Magnetic moments of Pb2NiV2O8 (P21/m)

The starting structure is that of Pb2MnV2O8 (P21/m), with Mn replaced by Ni.

VASP relaxed the atoms and the lattice in PBE+U, with PBE PAW potentials (O, V_pv, Ni_pv, Pb_d), a 520 eV cutoff, Gaussian smearing of 0.05 eV, U = 3.25 eV on V d, U = 6.2 eV on Ni d and 3×4×3 k-points along the computed cell's own vectors. r2SCAN was run once at that geometry, with no U, from the same starting spins. The spins are collinear and spin–orbit coupling is left out, so no moment has an orbital part. An atom's moment is the part within a sphere round it, so the atoms' moments needn't add up to the cell's. In a test, such moments on V to Ni lay typically 0.2 to 0.4 μB from measured ordered moments. In a test, a search of spin orders like the one below ended with antiparallel spins for three in four known antiferromagnets, and with parallel ones for seven in eight ferromagnets.

Computing times, on virtual CPUs of a shared server
Method | k-points | Work | Runs | Total CPU time
PBE+U (VASP) | 3×4×3 | 1 cell of 26 atoms, relaxed | 12 | 20 h
r2SCAN (VASP) | 3×4×3 | 1 cell of 26 atoms, fixed geometry | 1 | 1.9 h
A total includes any relaxation, mostly from another method's geometry, and further runs for band edges, spin states, other properties or references, whose cells and meshes can differ.

The PBE+U formation energy is against the pure elements, each relaxed by the same method but with no U on V or Ni. It includes the fitted corrections of Wang et al. (2021) that the Materials Project uses: −0.687 eV for each O, −1.700 eV for each V and −2.541 eV for each Ni. In a test on known compounds, such values lay typically 0.05 eV per atom from measured enthalpies, and over 0.18 in one case of ten. It doesn't show whether the crystal is stable against other compounds.

Property | Method and value
Net spin moment of the 26-atom cell | PBE+U gives 0.00 μB, r2SCAN gives 0.00 μB
Formation energy | PBE+U gives −1.958 eV/atom
Volume | PBE+U gives 15.53 Å³ per atom

In PBE+U the state given has antiparallel spins that cancel, and a gap at the computed k-points. Its spins started with sizes of 3 μB on Ni. The crystal was first relaxed from a start with parallel spins, and one other pattern of signs was then tried at that geometry. That lay 1 meV per atom of Ni below the first state, so it was relaxed in its turn and is the one given. The first had parallel spins, with a net moment of 4.00 μB for this cell. So small a difference leaves the true order open. The same was done from low starting moments on Ni, which ended 38 meV per atom higher, with no moment on Ni. The relaxation kept the symmetry of the atoms and their starting spins. Any distortions of under 0.02 Å were then averaged out.

The crystal is monoclinic (P21/m). Its 26-atom cell in POSCAR format:
Pb2NiV2O8
1.0
7.5304 0 0.044
0 6.47 0
-3.468 0 8.2656
O V Ni Pb
16 4 2 4
Direct
0.2261 0.75 0.0541
0.7739 0.25 0.9459
0.5825 0.75 0.0469
0.4175 0.25 0.9531
0.9823 0.75 0.4861
0.0177 0.25 0.5139
0.3296 0.75 0.4384
0.6704 0.25 0.5616
0.5288 0.5179 0.2949
0.4712 0.4821 0.7051
0.4712 0.0179 0.7051
0.5288 0.9821 0.2949
0.9872 0.5361 0.2099
0.0128 0.4639 0.7901
0.0128 0.0361 0.7901
0.9872 0.9639 0.2099
0.0722 0.75 0.3397
0.9278 0.25 0.6603
0.4666 0.75 0.1785
0.5334 0.25 0.8215
0.5 0.5 0.5
0.5 0 0.5
0.2379 0.75 0.7605
0.7621 0.25 0.2395
0.8526 0.75 0.9643
0.1474 0.25 0.0357

Spin moments in μB, in the same order of atoms:
PBE+U: 0.00 0.00 0.00 0.00 0.00 0.00 0.00 0.00 0.04 0.04 −0.04 −0.04 0.00 0.00 0.00 0.00 0.00 0.00 0.00 0.00 1.76 −1.76 0.00 0.00 0.00 0.00
r2SCAN: 0.00 0.00 0.00 0.00 0.00 0.00 0.00 0.00 0.07 0.07 −0.07 −0.07 0.00 0.00 0.00 0.00 0.00 0.00 0.00 0.00 1.63 −1.63 0.00 0.00 0.00 0.00